Relaxed structures: V2O3

Shear strain was applied to V2O3 between [0001] and [11-20]. The strain is the decrease of the right angle between them, in hundredths of a radian. Only the atoms relaxed in the strained cells.

V2O3 (R-3c), +1.12% shear strain between [0001] and [11-20], spin-polarized, relaxed in r2SCAN (VASP):
{"group": "P-1", "cell": {"a": 4.981, "b": 4.981, "c": 5.469, "alpha": 89.73, "beta": 63.22, "gamma": 60.0}, "sites": [["O", "2i", 0.1891, 0.7506, 0.2487], ["O", "2i", 0.1892, 0.5596, 0.7472], ["O", "2i", 0.498, 0.9392, 0.7514], ["V", "2i", 0.3022, 0.3497, 0.0425], ["V", "2i", 0.3026, 0.8502, 0.5424]]}

V2O3 (R-3c), +1.12% shear strain between [0001] and [11-20], spin-polarized, relaxed in PBEsol (VASP) (doubtful):
{"group": "P-1", "cell": {"a": 4.781, "b": 4.781, "c": 5.469, "alpha": 89.72, "beta": 64.39, "gamma": 60.0}, "sites": [["O", "2i", 0.1743, 0.7504, 0.2492], ["O", "2i", 0.1747, 0.5744, 0.7485], ["O", "2i", 0.4988, 0.9252, 0.7508], ["V", "2i", 0.3192, 0.8404, 0.5195], ["V", "2i", 0.3198, 0.341, 0.0195]]}

V2O3 (R-3c), +2.25% shear strain between [0001] and [11-20], spin-polarized, relaxed in r2SCAN (VASP):
{"group": "P-1", "cell": {"a": 4.981, "b": 4.981, "c": 5.445, "alpha": 89.45, "beta": 63.4, "gamma": 60.0}, "sites": [["O", "2i", 0.1894, 0.751, 0.2476], ["O", "2i", 0.1896, 0.5582, 0.7451], ["O", "2i", 0.4962, 0.94, 0.7526], ["V", "2i", 0.3003, 0.3513, 0.0424], ["V", "2i", 0.3008, 0.8523, 0.5424]]}

V2O3 (R-3c), +2.25% shear strain between [0001] and [11-20], spin-polarized, relaxed in PBEsol (VASP) (doubtful):
{"group": "P-1", "cell": {"a": 4.781, "b": 4.781, "c": 5.446, "alpha": 64.59, "beta": 89.44, "gamma": 60.0}, "sites": [["O", "2i", 0.0739, 0.5025, 0.2485], ["O", "2i", 0.2491, 0.8257, 0.7516], ["O", "2i", 0.4268, 0.8251, 0.2531], ["V", "2i", 0.1589, 0.682, 0.4804], ["V", "2i", 0.3422, 0.3192, 0.0196]]}

V2O3 (R-3c), +3.38% shear strain between [0001] and [11-20], spin-polarized, relaxed in r2SCAN (VASP):
{"group": "P-1", "cell": {"a": 4.982, "b": 4.982, "c": 5.421, "alpha": 89.17, "beta": 63.59, "gamma": 60.01}, "sites": [["O", "2i", 0.1896, 0.7513, 0.2468], ["O", "2i", 0.1898, 0.557, 0.7431], ["O", "2i", 0.4944, 0.9409, 0.7538], ["V", "2i", 0.2987, 0.3526, 0.0424], ["V", "2i", 0.299, 0.8541, 0.5423]]}

V2O3 (R-3c), +3.38% shear strain between [0001] and [11-20], spin-polarized, relaxed in PBEsol (VASP) (doubtful):
{"group": "P-1", "cell": {"a": 4.781, "b": 4.781, "c": 5.423, "alpha": 89.16, "beta": 64.78, "gamma": 60.01}, "sites": [["O", "2i", 0.1743, 0.7513, 0.2476], ["O", "2i", 0.1751, 0.5721, 0.7453], ["O", "2i", 0.4962, 0.9271, 0.7523], ["V", "2i", 0.3167, 0.8418, 0.5197], ["V", "2i", 0.3186, 0.3435, 0.0197]]}
